Relaxed structures: RhCoPd2As2

In RhCoPd2As2, one Pd atom in 8 was replaced by Fe or Zn. All runs used one cell of 24 atoms, in which the atoms and the lattice relaxed.

RhCoPd2As2 (P-4m2), relaxed in PBEsol (VASP):
{"group": "P-4m2", "cell": {"a": 3.745, "c": 6.132}, "sites": [["As", "2g", 0, 0.5, 0.7592], ["Co", "1a", 0, 0, 0], ["Pd", "2g", 0, 0.5, 0.3662], ["Rh", "1b", 0.5, 0.5, 0]]}

Fe substituting for Pd in RhCoPd2As2 (P-4m2), 1 in 8, spin-polarized, relaxed in PBEsol (VASP):
24
Lattice="0 7.4902 0 -7.471 0 0 3.7355 3.7451 6.0965" pbc="T T T"
Rh -5.616 1.873 0.022
Rh -1.855 1.873 0.022
Co 0 3.739 0.024
Co 0 7.497 0.024
As -5.613 3.747 1.478
As -1.857 3.747 1.478
As -5.613 7.488 1.478
As -1.857 7.488 1.478
Pd -3.735 1.873 2.248
Fe 0 1.873 2.161
Pd -3.735 5.618 2.225
Pd 0 5.618 2.24
Pd -1.885 3.757 3.875
Pd 1.885 3.757 3.875
Pd -1.885 7.478 3.875
Pd 1.885 7.478 3.875
As 0 9.363 4.521
As -3.735 5.618 4.628
As 0 5.618 4.641
As -3.735 9.363 4.643
Co 0 3.75 6.093
Co 0 7.485 6.093
Rh -1.846 9.363 6.081
Rh 1.846 9.363 6.081

Zn substituting for Pd in RhCoPd2As2 (P-4m2), 1 in 8, relaxed in r2SCAN (VASP):
24
Lattice="0 7.6538 0 -7.6159 0 0 3.808 3.8269 6.0679" pbc="T T T"
Rh -5.714 1.913 0.116
Rh -1.902 1.913 0.116
Co 0 3.825 0.106
Co 0 7.656 0.106
As -5.643 3.906 1.459
As -1.973 3.906 1.459
As -5.643 7.575 1.459
As -1.973 7.575 1.459
Zn 0 1.913 1.981
Pd -3.808 1.913 2.244
Pd -3.808 5.74 2.213
Pd 0 5.74 2.223
Pd -2.039 3.958 3.891
Pd 2.039 3.958 3.891
Pd -2.039 7.523 3.891
Pd 2.039 7.523 3.891
As 0 9.567 4.45
As 0 5.74 4.639
As -3.808 9.567 4.623
As -3.808 5.74 4.696
Co 0 3.826 5.977
Co 0 7.654 5.977
Rh -1.88 9.567 5.972
Rh 1.88 9.567 5.972

Zn substituting for Pd in RhCoPd2As2 (P-4m2), 1 in 8, relaxed in PBEsol (VASP):
24
Lattice="0 7.5833 0 -7.5536 0 0 3.7768 3.7916 6.0421" pbc="T T T"
Rh -5.66 1.896 0.114
Rh -1.893 1.896 0.114
Co 0 3.793 0.106
Co 0 7.582 0.106
As -5.592 3.872 1.473
As -1.961 3.872 1.473
As -5.592 7.503 1.473
As -1.961 7.503 1.473
Zn 0 1.896 1.955
Pd -3.777 1.896 2.214
Pd -3.777 5.687 2.199
Pd 0 5.687 2.189
Pd -2.021 3.924 3.894
Pd 2.021 3.924 3.894
Pd -2.021 7.451 3.894
Pd 2.021 7.451 3.894
As 0 9.479 4.408
As 0 5.687 4.593
As -3.777 9.479 4.585
As -3.777 5.687 4.669
Co 0 3.79 5.947
Co 0 7.585 5.947
Rh -1.862 9.479 5.945
Rh 1.862 9.479 5.945
